Relaxed structures: Y2Sc2In3N7

One point defect at a time was put into Y2Sc2In3N7: Sc vacancy; Y vacancy. The perfect cell has 42 atoms. Its lattice was held, and the atoms relaxed.

Y2Sc2In3N7 (C2/m), relaxed in r2SCAN:
{"group": "C2/m", "cell": {"a": 5.754, "b": 3.322, "c": 18.891, "beta": 95.83}, "sites": [["In", "2d", 0, 0.5, 0.5], ["In", "4i", 0.2142, 0, 0.6425], ["N", "2a", 0, 0, 0], ["N", "4i", 0.0712, 0.5, 0.7138], ["N", "4i", 0.1427, 0, 0.4287], ["N", "4i", 0.212, 0.5, 0.136], ["Sc", "4i", 0.1441, 0.5, 0.9322], ["Y", "4i", 0.0709, 0, 0.2126]]}

Y2Sc2In3N7 (C2/m), relaxed in PBEsol:
{"group": "C2/m", "cell": {"a": 5.728, "b": 3.307, "c": 18.78, "beta": 95.84}, "sites": [["In", "2d", 0, 0.5, 0.5], ["In", "4i", 0.2145, 0, 0.6434], ["N", "2a", 0, 0, 0], ["N", "4i", 0.0715, 0.5, 0.715], ["N", "4i", 0.1423, 0, 0.4282], ["N", "4i", 0.2118, 0.5, 0.1355], ["Sc", "4i", 0.1441, 0.5, 0.9325], ["Y", "4i", 0.0707, 0, 0.2119]]}

Y2Sc2In3N7 (C2/m), relaxed in r2SCAN+rVV10:
{"group": "C2/m", "cell": {"a": 5.74, "b": 3.314, "c": 18.843, "beta": 95.83}, "sites": [["In", "2d", 0, 0.5, 0.5], ["In", "4i", 0.2142, 0, 0.6425], ["N", "2a", 0, 0, 0], ["N", "4i", 0.0712, 0.5, 0.7136], ["N", "4i", 0.1427, 0, 0.4287], ["N", "4i", 0.212, 0.5, 0.136], ["Sc", "4i", 0.144, 0.5, 0.9322], ["Y", "4i", 0.0709, 0, 0.2127]]}

A neutral Sc vacancy in Y2Sc2In3N7 (C2/m), 42-atom cell, spin-polarized, relaxed in r2SCAN:
41
Lattice="-4.9833 2.8771 0 4.9833 2.8771 0 -1.6611 -0.959 -18.7939" pbc="T T T"
Sc -3.322 3.836 -17.541
Sc 0 3.837 -17.541
N -4.845 2.798 -16.172
N 1.524 2.798 -16.173
N -1.661 3.036 -16.172
Y -3.29 1.901 -14.876
Y -0.03 1.9 -14.877
Y 3.323 1.954 -14.876
N -1.66 0.959 -13.414
N 1.662 0.959 -13.401
N 0.001 3.837 -13.401
In -4.967 2.868 -12.103
In -1.661 2.895 -12.103
In 1.646 2.868 -12.103
N -3.318 1.915 -10.737
N -0.007 1.914 -10.737
N 3.321 1.924 -10.737
In -1.661 0.959 -9.4
In 1.661 0.959 -9.395
In 0 3.836 -9.395
N -4.982 2.876 -8.06
N -1.661 2.879 -8.06
N 1.66 2.877 -8.06
In -3.323 1.918 -6.694
In -0.001 1.918 -6.693
In 3.322 1.918 -6.694
N -1.66 0.96 -5.386
N 1.658 0.96 -5.384
N 0 3.833 -5.384
Y -4.984 2.865 -3.944
Y -1.672 2.883 -3.944
Y 1.671 2.883 -3.944
N -3.323 1.918 -2.596
N 3.322 1.918 -2.596
N 0 1.918 -2.526
Sc -1.611 0.988 -1.193
Sc 1.612 0.987 -1.194
Sc 0 3.78 -1.194
N -1.805 2.96 -0.085
N 1.805 2.96 -0.085
N 0 5.589 -0.085

A neutral Sc vacancy in Y2Sc2In3N7 (C2/m), 42-atom cell, spin-polarized, relaxed in PBEsol (doubtful):
41
Lattice="-4.9605 2.864 0 4.9605 2.864 0 -1.6535 -0.9547 -18.6831" pbc="T T T"
Sc 1.653 0.954 -17.432
Sc 0 3.819 -17.432
N -4.817 2.781 -16.092
N 1.51 2.781 -16.092
N -1.653 3.03 -16.092
Y -3.271 1.889 -14.812
Y -0.036 1.889 -14.813
Y 3.308 1.951 -14.812
N -1.654 0.955 -13.345
N 1.653 0.955 -13.342
N 0 3.819 -13.342
In -4.946 2.855 -12.052
In -1.654 2.881 -12.052
In 1.639 2.855 -12.052
N -3.302 1.907 -10.679
N -0.005 1.906 -10.678
N 3.307 1.915 -10.679
In -1.654 0.954 -9.345
In 1.653 0.954 -9.341
In 0 3.819 -9.341
N -4.96 2.863 -8.002
N -1.654 2.865 -8.002
N 1.653 2.863 -8.002
In -3.307 1.909 -6.639
In 0 1.909 -6.639
In 3.307 1.91 -6.639
N -1.651 0.956 -5.329
N 1.651 0.956 -5.327
N 0 3.815 -5.327
Y -4.961 2.853 -3.906
Y -1.663 2.869 -3.906
Y 1.664 2.87 -3.905
N -3.307 1.91 -2.571
N -1.653 4.773 -2.571
N 0 1.91 -2.502
Sc -1.603 0.984 -1.177
Sc 1.603 0.983 -1.178
Sc 0 3.761 -1.178
N -1.798 2.948 -0.091
N 1.798 2.948 -0.091
N 0 5.561 -0.091

A neutral Sc vacancy in Y2Sc2In3N7 (C2/m), 42-atom cell, spin-polarized, relaxed in r2SCAN+rVV10:
41
Lattice="-4.9713 2.8702 0 4.9713 2.8702 0 -1.6571 -0.9567 -18.7458" pbc="T T T"
Sc -3.314 3.827 -17.496
Sc 0 3.828 -17.496
N -4.837 2.793 -16.134
N 1.523 2.793 -16.135
N -1.657 3.025 -16.134
Y -3.282 1.896 -14.836
Y -0.031 1.896 -14.837
Y 3.315 1.95 -14.836
N -1.656 0.957 -13.378
N 1.658 0.957 -13.367
N 0.001 3.827 -13.367
In -4.956 2.862 -12.071
In -1.657 2.888 -12.071
In 1.643 2.862 -12.071
N -3.31 1.91 -10.71
N -0.007 1.909 -10.709
N 3.313 1.919 -10.71
In -1.657 0.957 -9.376
In 1.657 0.957 -9.371
In 0 3.827 -9.371
N -4.97 2.87 -8.04
N -1.657 2.872 -8.04
N 1.657 2.87 -8.04
In -3.315 1.913 -6.678
In -0.001 1.913 -6.677
In 3.313 1.913 -6.678
N -1.655 0.958 -5.373
N 1.654 0.958 -5.371
N 0 3.824 -5.371
Y -4.972 2.859 -3.935
Y -1.667 2.876 -3.935
Y 1.667 2.876 -3.935
N -3.314 1.914 -2.586
N 3.314 1.913 -2.586
N 0 1.913 -2.52
Sc -1.607 0.986 -1.191
Sc 1.608 0.985 -1.191
Sc 0 3.77 -1.191
N -1.796 2.95 -0.083
N 1.796 2.951 -0.082
N 0 5.58 -0.083

A neutral Y vacancy in Y2Sc2In3N7 (C2/m), 42-atom cell, spin-polarized, relaxed in r2SCAN:
41
Lattice="-4.9833 2.8771 0 4.9833 2.8771 0 -1.6611 -0.959 -18.7939" pbc="T T T"
Sc -1.661 0.907 -17.457
Sc 1.706 0.985 -17.458
Sc -0.045 3.863 -17.457
N 0.132 0.076 -16.349
N -1.661 2.725 -16.35
N 1.529 2.953 -16.35
Y -3.322 1.919 -14.852
Y 0.001 1.918 -14.852
N 1.572 0.908 -13.305
N -1.661 1.063 -13.304
N 0.09 3.784 -13.304
In -0.049 -0.028 -12.127
In 1.711 2.848 -12.127
In -1.661 2.935 -12.127
N 3.322 1.918 -10.756
N -3.322 1.918 -10.682
N 0 1.918 -10.682
In -1.661 0.97 -9.394
In 1.652 0.954 -9.394
In 0.009 3.831 -9.394
N -0.01 -0.006 -8.058
N -1.662 2.888 -8.058
N 1.67 2.871 -8.058
In -3.323 1.918 -6.697
In 0 1.917 -6.697
In 3.323 1.918 -6.701
N -1.661 0.96 -5.391
N 1.66 0.958 -5.391
N 0.001 3.835 -5.391
Y -0.001 0 -3.957
Y -1.661 2.878 -3.967
Y 1.661 2.877 -3.967
N -3.324 1.919 -2.579
N 0 1.917 -2.579
N 3.323 1.919 -2.578
Sc -1.677 0.968 -1.236
Sc 1.677 0.968 -1.236
Sc 0 3.818 -1.236
N -1.661 2.877 -0.078
N 1.661 2.877 -0.078
N 0 0 -0.014

A neutral Y vacancy in Y2Sc2In3N7 (C2/m), 42-atom cell, spin-polarized, relaxed in PBEsol:
41
Lattice="-4.9605 2.864 0 4.9605 2.864 0 -1.6535 -0.9547 -18.6831" pbc="T T T"
Sc -1.653 0.902 -17.357
Sc 1.699 0.981 -17.357
Sc -0.045 3.845 -17.357
N 0.132 0.076 -16.264
N -1.653 2.713 -16.264
N 1.523 2.94 -16.264
Y -3.306 1.91 -14.757
Y 0.001 1.91 -14.757
N 1.567 0.905 -13.257
N -1.653 1.057 -13.256
N 0.089 3.768 -13.256
In -0.047 -0.027 -12.09
In 1.702 2.837 -12.09
In -1.653 2.92 -12.09
N 3.306 1.909 -10.702
N -3.308 1.909 -10.621
N -0.001 1.909 -10.621
In 1.644 0.949 -9.349
In -1.654 0.965 -9.349
In 0.008 3.813 -9.349
N -0.011 -0.006 -7.997
N -1.654 2.875 -7.998
N 1.663 2.858 -7.998
In -3.308 1.909 -6.646
In 0 1.908 -6.646
In 3.307 1.909 -6.649
N -1.654 0.956 -5.332
N 1.652 0.954 -5.332
N 0.001 3.817 -5.332
Y -0.001 0 -3.923
Y -1.654 2.865 -3.932
Y 1.654 2.863 -3.932
N -3.309 1.91 -2.549
N 0 1.908 -2.549
N 3.308 1.91 -2.547
Sc -1.669 0.964 -1.223
Sc 1.669 0.964 -1.223
Sc 0 3.801 -1.223
N -1.654 2.864 -0.073
N 1.654 2.864 -0.073
N 0 0 -0.011

A neutral Y vacancy in Y2Sc2In3N7 (C2/m), 42-atom cell, spin-polarized, relaxed in r2SCAN+rVV10:
41
Lattice="-4.9713 2.8702 0 4.9713 2.8702 0 -1.6571 -0.9567 -18.7458" pbc="T T T"
Sc -1.657 0.904 -17.412
Sc 1.703 0.983 -17.414
Sc -0.045 3.854 -17.412
N 0.127 0.074 -16.305
N -1.656 2.724 -16.305
N 1.53 2.944 -16.305
Y -3.313 1.915 -14.81
Y 0.002 1.913 -14.81
N 1.574 0.909 -13.273
N -1.658 1.052 -13.272
N 0.082 3.778 -13.272
In -0.046 -0.027 -12.093
In 1.706 2.841 -12.093
In -1.658 2.927 -12.093
N -3.313 1.912 -10.661
N 0 1.915 -10.661
N 3.315 1.914 -10.722
In -1.657 0.967 -9.371
In 1.649 0.952 -9.371
In 0.009 3.822 -9.371
N -0.01 -0.006 -8.04
N -1.659 2.879 -8.039
N 1.664 2.864 -8.039
In -3.315 1.914 -6.682
In 0 1.913 -6.682
In 3.314 1.913 -6.686
N -1.657 0.958 -5.38
N 1.656 0.956 -5.379
N 0.001 3.826 -5.38
Y -1.658 2.871 -3.958
Y 1.657 2.87 -3.958
Y -0.001 0 -3.95
N -3.315 1.914 -2.571
N 0 1.912 -2.571
N 3.315 1.914 -2.57
Sc -1.672 0.965 -1.233
Sc 1.672 0.965 -1.233
Sc 0 3.81 -1.233
N -1.657 2.871 -0.074
N 1.658 2.87 -0.074
N 0 0 -0.014
